Relaxed structures: MoSi2

A uniaxial stress strained MoSi2 along [0001]. Positive strain is tensile. The atoms and the rest of the lattice relaxed, so that the only stress is the imposed one.

MoSi2 (P6222), relaxed in SOGGA11 (VASP):
{"group": "P6_222", "cell": {"a": 4.631, "c": 6.598}, "sites": [["Mo", "3c", 0, 0.5, "2/3"], ["Si", "6i", 0.1643, 0.3287, 0]]}

MoSi2 (P6222), -3% uniaxial strain along [0001], relaxed in HSE06 (VASP):
{"group": "P6_222", "cell": {"a": 4.609, "c": 6.352}, "sites": [["Mo", "3c", 0, 0.5, "2/3"], ["Si", "6i", 0.1632, 0.3265, 0]]}

MoSi2 (P6222), -3% uniaxial strain along [0001], relaxed in PBEsol (ABINIT):
{"group": "P6_222", "cell": {"a": 4.614, "c": 6.373}, "sites": [["Mo", "3c", 0, 0.5, "2/3"], ["Si", "6i", 0.1636, 0.3273, 0]]}

MoSi2 (P6222), -3% uniaxial strain along [0001], relaxed in r2SCAN (VASP):
{"group": "P6_222", "cell": {"a": 4.624, "c": 6.382}, "sites": [["Mo", "3c", 0, 0.5, "2/3"], ["Si", "6i", 0.1632, 0.3264, 0]]}

MoSi2 (P6222), -3% uniaxial strain along [0001], relaxed in SOGGA11 (VASP):
{"group": "P6_222", "cell": {"a": 4.674, "c": 6.401}, "sites": [["Mo", "3c", 0, 0.5, "2/3"], ["Si", "6i", 0.1639, 0.3278, 0]]}

MoSi2 (P6222), -1.5% uniaxial strain along [0001], relaxed in HSE06 (VASP):
{"group": "P6_222", "cell": {"a": 4.59, "c": 6.45}, "sites": [["Mo", "3c", 0, 0.5, "2/3"], ["Si", "6i", 0.1635, 0.327, 0]]}

MoSi2 (P6222), -1.5% uniaxial strain along [0001], relaxed in PBEsol (ABINIT):
{"group": "P6_222", "cell": {"a": 4.595, "c": 6.471}, "sites": [["Mo", "3c", 0, 0.5, "2/3"], ["Si", "6i", 0.1639, 0.3278, 0]]}

MoSi2 (P6222), -1.5% uniaxial strain along [0001], relaxed in r2SCAN (VASP):
{"group": "P6_222", "cell": {"a": 4.604, "c": 6.481}, "sites": [["Mo", "3c", 0, 0.5, "2/3"], ["Si", "6i", 0.1635, 0.3271, 0]]}

MoSi2 (P6222), -1.5% uniaxial strain along [0001], relaxed in SOGGA11 (VASP):
{"group": "P6_222", "cell": {"a": 4.652, "c": 6.5}, "sites": [["Mo", "3c", 0, 0.5, "2/3"], ["Si", "6i", 0.1641, 0.3283, 0]]}

MoSi2 (P6222), +1.5% uniaxial strain along [0001], relaxed in HSE06 (VASP):
{"group": "P6_222", "cell": {"a": 4.555, "c": 6.646}, "sites": [["Mo", "3c", 0, 0.5, "2/3"], ["Si", "6i", 0.1639, 0.3279, 0]]}

MoSi2 (P6222), +1.5% uniaxial strain along [0001], relaxed in PBEsol (ABINIT):
{"group": "P6_222", "cell": {"a": 4.56, "c": 6.668}, "sites": [["Mo", "3c", 0, 0.5, "2/3"], ["Si", "6i", 0.1643, 0.3286, 0]]}

MoSi2 (P6222), +1.5% uniaxial strain along [0001], relaxed in r2SCAN (VASP):
{"group": "P6_222", "cell": {"a": 4.57, "c": 6.678}, "sites": [["Mo", "3c", 0, 0.5, "2/3"], ["Si", "6i", 0.164, 0.328, 0]]}

MoSi2 (P6222), +1.5% uniaxial strain along [0001], relaxed in SOGGA11 (VASP):
{"group": "P6_222", "cell": {"a": 4.612, "c": 6.698}, "sites": [["Mo", "3c", 0, 0.5, "2/3"], ["Si", "6i", 0.1645, 0.329, 0]]}

MoSi2 (P6222), +3% uniaxial strain along [0001], relaxed in HSE06 (VASP):
{"group": "P6_222", "cell": {"a": 4.539, "c": 6.744}, "sites": [["Mo", "3c", 0, 0.5, "2/3"], ["Si", "6i", 0.1641, 0.3282, 0]]}

MoSi2 (P6222), +3% uniaxial strain along [0001], relaxed in PBEsol (ABINIT):
{"group": "P6_222", "cell": {"a": 4.545, "c": 6.767}, "sites": [["Mo", "3c", 0, 0.5, "2/3"], ["Si", "6i", 0.1645, 0.3289, 0]]}

MoSi2 (P6222), +3% uniaxial strain along [0001], relaxed in r2SCAN (VASP):
{"group": "P6_222", "cell": {"a": 4.554, "c": 6.777}, "sites": [["Mo", "3c", 0, 0.5, "2/3"], ["Si", "6i", 0.1642, 0.3284, 0]]}

MoSi2 (P6222), +3% uniaxial strain along [0001], relaxed in SOGGA11 (VASP):
{"group": "P6_222", "cell": {"a": 4.594, "c": 6.796}, "sites": [["Mo", "3c", 0, 0.5, "2/3"], ["Si", "6i", 0.1646, 0.3293, 0]]}

MoSi2 (P6222), +3% uniaxial strain along [0001], other dimensions held, relaxed in HSE06 (VASP):
{"group": "P6_222", "cell": {"a": 4.571, "c": 6.744}, "sites": [["Mo", "3c", 0, 0.5, "2/3"], ["Si", "6i", 0.1641, 0.3281, 0]]}

MoSi2 (P6222), +3% uniaxial strain along [0001], other dimensions held, relaxed in PBEsol (ABINIT):
{"group": "P6_222", "cell": {"a": 4.577, "c": 6.767}, "sites": [["Mo", "3c", 0, 0.5, "2/3"], ["Si", "6i", 0.1645, 0.3289, 0]]}

MoSi2 (P6222), +3% uniaxial strain along [0001], other dimensions held, relaxed in r2SCAN (VASP):
{"group": "P6_222", "cell": {"a": 4.587, "c": 6.777}, "sites": [["Mo", "3c", 0, 0.5, "2/3"], ["Si", "6i", 0.1642, 0.3283, 0]]}

MoSi2 (P6222), +3% uniaxial strain along [0001], other dimensions held, relaxed in SOGGA11 (VASP):
{"group": "P6_222", "cell": {"a": 4.631, "c": 6.796}, "sites": [["Mo", "3c", 0, 0.5, "2/3"], ["Si", "6i", 0.1647, 0.3293, 0]]}
